Relaxed structures: PdSe2

In PdSe2, one Se atom in 16 was replaced by As or Bi. All runs used one cell of 24 atoms, in which the atoms and the lattice relaxed.

As substituting for Se in PdSe2 (Pa-3), 1 in 16, relaxed in PBE (GPAW):
{"group": "R3", "cell": {"a": 8.842, "c": 21.709}, "sites": [["As", "3a", 0, 0, 0.6921], ["Pd", "3a", 0, 0, 0.5], ["Pd", "3a", 0, 0, 0.9994], ["Pd", "9b", 0.0001, 0.4994, 0.4999], ["Pd", "9b", 0.1687, 0.8292, 0.3342], ["Se", "3a", 0, 0, 0.1941], ["Se", "3a", 0, 0, 0.3058], ["Se", "3a", 0, 0, 0.8059], ["Se", "9b", 0.0148, 0.7574, 0.0646], ["Se", "9b", 0.0171, 0.7585, 0.5647], ["Se", "9b", 0.0898, 0.4063, 0.6025], ["Se", "9b", 0.0903, 0.4079, 0.1018]]}

As substituting for Se in PdSe2 (Pa-3), 1 in 16, relaxed in rSCAN (VASP):
{"group": "R3", "cell": {"a": 8.797, "c": 21.614}, "sites": [["As", "3a", 0, 0, 0.3074], ["Pd", "3a", 0, 0, 0.0006], ["Pd", "3a", 0, 0, 0.4999], ["Pd", "9b", 0.0074, 0.5046, 0.999], ["Pd", "9b", 0.1661, 0.3335, 0.8335], ["Se", "3a", 0, 0, 0.1949], ["Se", "3a", 0, 0, 0.6951], ["Se", "3a", 0, 0, 0.8053], ["Se", "9b", 0.0177, 0.2597, 0.5651], ["Se", "9b", 0.019, 0.2613, 0.0645], ["Se", "9b", 0.092, 0.684, 0.6018], ["Se", "9b", 0.0926, 0.6856, 0.1017]]}

Bi substituting for Se in PdSe2 (Pa-3), 1 in 16, relaxed in PBE (GPAW):
{"group": "R3", "cell": {"a": 8.943, "c": 21.683}, "sites": [["Bi", "3a", 0, 0, 0.6916], ["Pd", "3a", 0, 0, 0.5005], ["Pd", "3a", 0, 0, 0.9998], ["Pd", "9b", 0.0132, 0.5087, 0.999], ["Pd", "9b", 0.1673, 0.3358, 0.8335], ["Se", "3a", 0, 0, 0.1897], ["Se", "3a", 0, 0, 0.3012], ["Se", "3a", 0, 0, 0.8173], ["Se", "9b", 0.0181, 0.7589, 0.5648], ["Se", "9b", 0.0191, 0.7586, 0.0643], ["Se", "9b", 0.0894, 0.4061, 0.6032], ["Se", "9b", 0.0901, 0.4091, 0.1019]]}

Bi substituting for Se in PdSe2 (Pa-3), 1 in 16, relaxed in rSCAN (VASP):
{"group": "R3", "cell": {"a": 8.891, "c": 21.627}, "sites": [["Bi", "3a", 0, 0, 0.6913], ["Pd", "3a", 0, 0, 0], ["Pd", "3a", 0, 0, 0.5003], ["Pd", "9b", 0.0121, 0.5084, 0.999], ["Pd", "9b", 0.1669, 0.3358, 0.8335], ["Se", "3a", 0, 0, 0.1907], ["Se", "3a", 0, 0, 0.3007], ["Se", "3a", 0, 0, 0.8162], ["Se", "9b", 0.0202, 0.7601, 0.5652], ["Se", "9b", 0.0209, 0.7592, 0.0647], ["Se", "9b", 0.0904, 0.4049, 0.603], ["Se", "9b", 0.0913, 0.4081, 0.1015]]}
